Relaxed structures: ZrTa2Nb3N6

One point defect at a time was put into ZrTa2Nb3N6: N vacancy (next to 3 Nb and 3 Ta); N vacancy (next to 5 Nb and 1 Zr); Zr-on-Ta antisite (site 1 of 2). The perfect cell has 36 atoms. Its lattice was held, and the atoms relaxed.

A neutral N vacancy (next to 3 Nb and 3 Ta) in ZrTa2Nb3N6 (Cm), 36-atom cell, relaxed in PBEsol:
35
Lattice="-6.0861 -4.4771 -0.0463 6.0861 -4.4771 0.0463 -2.8424 0 7.0025" pbc="T T T"
Nb -4.17 -4.477 0.937
Nb 1.959 -5.978 0.963
Nb 1.959 -2.977 0.963
N -2.51 -5.969 1.101
N 3.618 -4.477 1.138
N -2.51 -2.985 1.101
Nb -0.878 -7.445 1.366
Nb -0.902 -4.477 1.362
Nb -0.878 -1.509 1.366
N 1.047 -7.456 2.334
N 1.053 -4.477 2.312
N 1.047 -1.498 2.334
Zr -3.027 -5.972 3.288
Zr 3.066 -4.477 3.337
Zr -3.027 -2.982 3.288
N -1.365 -7.467 3.541
N -1.36 -4.477 3.525
N -1.365 -1.488 3.541
Nb 0.21 -5.972 3.697
Nb -5.889 -4.477 3.653
Nb 0.21 -2.982 3.697
N -3.942 -7.449 4.711
N -3.935 -4.477 4.732
N -3.942 -1.505 4.711
Ta -1.961 -7.448 5.677
Ta -1.931 -4.477 5.665
Ta -1.961 -1.506 5.677
N -0.333 -5.971 5.846
N -6.437 -4.477 5.806
N -0.333 -2.983 5.846
Ta -4.827 -5.973 6.028
Ta 1.291 -4.477 6.038
Ta -4.827 -2.981 6.028
N -2.86 -5.948 6.983
N -2.86 -3.006 6.983

A neutral N vacancy (next to 5 Nb and 1 Zr) in ZrTa2Nb3N6 (Cm), 36-atom cell, relaxed in PBEsol:
35
Lattice="-6.0861 -4.4771 -0.0463 6.0861 -4.4771 0.0463 -2.8424 0 7.0025" pbc="T T T"
Nb -4.135 -4.477 0.93
Nb 1.925 -5.99 0.969
Nb 1.925 -2.964 0.969
N -2.505 -5.965 1.109
N -2.505 -2.989 1.109
N 3.55 -4.477 1.157
Nb -0.869 -4.477 1.339
Nb -0.914 -7.459 1.37
Nb -0.914 -1.496 1.37
N 1.041 -7.484 2.317
N 1.041 -1.47 2.317
Zr -3.019 -5.97 3.285
Zr -3.019 -2.984 3.285
Zr 3.042 -4.477 3.353
N -1.371 -7.467 3.528
N -1.315 -4.477 3.506
N -1.371 -1.487 3.528
Nb 0.236 -6.006 3.69
Nb -5.878 -4.477 3.65
Nb 0.236 -2.948 3.69
N -3.926 -7.451 4.746
N -3.92 -4.477 4.732
N -3.926 -1.504 4.746
Ta -1.942 -7.462 5.661
Ta -1.918 -4.477 5.672
Ta -1.942 -1.492 5.661
N -0.337 -5.969 5.84
N -6.424 -4.477 5.804
N -0.337 -2.985 5.84
Ta -4.819 -5.968 6.024
Ta -4.819 -2.986 6.024
Ta 1.253 -4.477 6.067
N -2.863 -5.981 6.975
N 3.218 -4.477 7.032
N -2.863 -2.974 6.975

A neutral Zr-on-Ta antisite (site 1 of 2) in ZrTa2Nb3N6 (Cm), 36-atom cell, relaxed in PBEsol:
36
Lattice="-6.0861 -4.4771 -0.0463 6.0861 -4.4771 0.0463 -2.8424 0 7.0025" pbc="T T T"
N -6.064 -4.477 -0.03
Nb -4.125 -4.477 0.926
Nb 1.956 -5.968 0.969
Nb 1.956 -2.986 0.969
N -2.501 -5.968 1.102
N -2.501 -2.986 1.102
N 3.576 -4.477 1.207
Nb -0.898 -7.458 1.377
Nb -0.901 -4.477 1.36
Nb -0.898 -1.496 1.377
N 1.051 -7.467 2.321
N 1.045 -4.477 2.315
N 1.051 -1.487 2.321
Zr -3.022 -5.965 3.286
Zr 3.046 -4.477 3.349
Zr -3.022 -2.989 3.286
N -1.363 -7.466 3.531
N -1.354 -4.477 3.526
N -1.363 -1.488 3.531
Nb -5.877 -4.477 3.649
Nb 0.206 -5.982 3.684
Nb 0.206 -2.973 3.684
N -3.924 -7.418 4.701
N -3.928 -4.477 4.722
N -3.924 -1.536 4.701
Ta -1.951 -7.466 5.668
Ta -1.93 -4.477 5.661
Ta -1.951 -1.488 5.668
N -0.37 -6.01 5.836
N -6.431 -4.477 5.797
N -0.37 -2.944 5.836
Ta -4.821 -5.955 6.018
Ta -4.821 -2.999 6.018
Zr 1.261 -4.477 6.071
N -2.857 -5.965 6.981
N -2.857 -2.989 6.981
